Relaxed structures: PdNi5

Films of PdNi5 with (10-10) faces were cut to different thicknesses. Each has the bulk's composition, and bare surfaces. Indices refer to the conventional cell of the ordered crystal (P-62m). On the hexagonal axes of the simpler crystal in which Ni and Pd aren't told apart, (10-10) is of the type {11-20}. The in-plane lattice was held at the bulk's, and all atoms relaxed.

The (10-10) surface of PdNi5 (P-62m), 3.8 Å film, spin-polarized, relaxed in PBEsol:
6
Lattice="4.0923 0 0 0 4.3535 0 0 0 15.6219" pbc="T T F"
Ni 0 0.063 6.659
Ni 2.046 1.358 6.671
Pd 0 2.25 7.811
Ni 2.046 3.614 7.811
Ni 0 0.063 8.963
Ni 2.046 1.358 8.951

The (10-10) surface of PdNi5 (P-62m), 7.5 Å film, spin-polarized, relaxed in PBEsol:
12
Lattice="4.0923 0 0 0 4.3535 0 0 0 19.394" pbc="T T F"
Ni 0 0.046 6.674
Ni 2.046 1.343 6.716
Pd 0 2.224 7.767
Ni 2.046 3.638 7.838
Ni 0 0.027 9.075
Ni 2.046 1.43 9.111
Ni 0 2.204 10.319
Ni 2.046 3.607 10.283
Pd 0 0.047 11.627
Ni 2.046 1.462 11.556
Ni 0 2.222 12.72
Ni 2.046 3.519 12.678

The (10-10) surface of PdNi5 (P-62m), 11.3 Å film, spin-polarized, relaxed in PBEsol:
18
Lattice="4.0923 0 0 0 4.3535 0 0 0 23.1661" pbc="T T F"
Ni 0 0.033 6.665
Ni 2.046 1.333 6.725
Pd 0 2.211 7.761
Ni 2.046 3.634 7.842
Ni 0 0.016 9.069
Ni 2.046 1.427 9.137
Ni 0 2.197 10.322
Ni 2.046 3.61 10.297
Pd 0 0.025 11.583
Ni 2.046 1.527 11.583
Ni 0 2.197 12.844
Ni 2.046 3.61 12.869
Ni 2.046 1.427 14.03
Ni 0 0.016 14.097
Ni 2.046 3.634 15.324
Pd 0 2.211 15.406
Ni 2.046 1.333 16.441
Ni 0 0.033 16.502

The (10-10) surface of PdNi5 (P-62m), 15.1 Å film, spin-polarized, relaxed in PBEsol:
24
Lattice="4.0923 0 0 0 4.3535 0 0 0 26.9382" pbc="T T F"
Ni 0 0.027 6.66
Ni 2.046 1.329 6.722
Pd 0 2.205 7.753
Ni 2.046 3.629 7.837
Ni 0 0.01 9.065
Ni 2.046 1.424 9.135
Ni 0 2.192 10.314
Ni 2.046 3.605 10.296
Pd 0 0.018 11.579
Ni 2.046 1.526 11.584
Ni 0 2.192 12.838
Ni 2.046 3.611 12.893
Ni 2.046 1.434 14.046
Ni 0 0.015 14.1
Pd 0 2.195 15.359
Ni 2.046 3.702 15.354
Ni 0 0.015 16.624
Ni 2.046 1.429 16.643
Ni 2.046 3.6 17.803
Ni 0 2.187 17.874
Ni 2.046 1.453 19.102
Pd 0 0.029 19.185
Ni 2.046 3.506 20.216
Ni 0 2.203 20.278
